Relaxed structures: In2GaAl2N5

Biaxial strain was applied to In2GaAl2N5 in the (0001) plane. Positive strain is tensile. Indices refer to the conventional cell of the ordered crystal (R3m). The atoms and the rest of the lattice relaxed, so that the only stress is the imposed one.

In2GaAl2N5 (R3m), -2.4% biaxial strain in the (0001) plane, relaxed in PBEsol (VASP):
{"group": "R3m", "cell": {"a": 3.198, "c": 41.084}, "sites": [["Al", "3a", 0, 0, 0.1975], ["Al", "3a", 0, 0, 0.9993], ["Ga", "3a", 0, 0, 0.8022], ["In", "3a", 0, 0, 0.3996], ["In", "3a", 0, 0, 0.5977], ["N", "3a", 0, 0, 0.1518], ["N", "3a", 0, 0, 0.3468], ["N", "3a", 0, 0, 0.5451], ["N", "3a", 0, 0, 0.7558], ["N", "3a", 0, 0, 0.9542]]}

In2GaAl2N5 (R3m), -1.2% biaxial strain in the (0001) plane, relaxed in PBEsol (VASP):
{"group": "R3m", "cell": {"a": 3.237, "c": 40.838}, "sites": [["Al", "3a", 0, 0, 0.0006], ["Al", "3a", 0, 0, 0.8023], ["Ga", "3a", 0, 0, 0.1977], ["In", "3a", 0, 0, 0.4019], ["In", "3a", 0, 0, 0.6001], ["N", "3a", 0, 0, 0.0461], ["N", "3a", 0, 0, 0.2445], ["N", "3a", 0, 0, 0.4551], ["N", "3a", 0, 0, 0.6533], ["N", "3a", 0, 0, 0.8484]]}

In2GaAl2N5 (R3m), +1.2% biaxial strain in the (0001) plane, relaxed in PBEsol (VASP):
{"group": "R3m", "cell": {"a": 3.316, "c": 40.355}, "sites": [["Al", "3a", 0, 0, 0.1979], ["Al", "3a", 0, 0, 0.9997], ["Ga", "3a", 0, 0, 0.8025], ["In", "3a", 0, 0, 0.4005], ["In", "3a", 0, 0, 0.5987], ["N", "3a", 0, 0, 0.1512], ["N", "3a", 0, 0, 0.3464], ["N", "3a", 0, 0, 0.5447], ["N", "3a", 0, 0, 0.755], ["N", "3a", 0, 0, 0.9534]]}

In2GaAl2N5 (R3m), +2.4% biaxial strain in the (0001) plane, relaxed in PBEsol (VASP):
{"group": "R3m", "cell": {"a": 3.355, "c": 40.121}, "sites": [["Al", "3a", 0, 0, 0.198], ["Al", "3a", 0, 0, 0.9997], ["Ga", "3a", 0, 0, 0.8026], ["In", "3a", 0, 0, 0.4008], ["In", "3a", 0, 0, 0.599], ["N", "3a", 0, 0, 0.151], ["N", "3a", 0, 0, 0.3463], ["N", "3a", 0, 0, 0.5447], ["N", "3a", 0, 0, 0.7547], ["N", "3a", 0, 0, 0.9532]]}

In2GaAl2N5 (R3m), +2.4% biaxial strain in the (0001) plane, other dimensions held, relaxed in PBEsol (VASP):
{"group": "R3m", "cell": {"a": 3.355, "c": 40.596}, "sites": [["Al", "3a", 0, 0, 0.1979], ["Al", "3a", 0, 0, 0.9996], ["Ga", "3a", 0, 0, 0.8024], ["In", "3a", 0, 0, 0.4006], ["In", "3a", 0, 0, 0.5989], ["N", "3a", 0, 0, 0.1511], ["N", "3a", 0, 0, 0.3464], ["N", "3a", 0, 0, 0.5448], ["N", "3a", 0, 0, 0.7548], ["N", "3a", 0, 0, 0.9533]]}
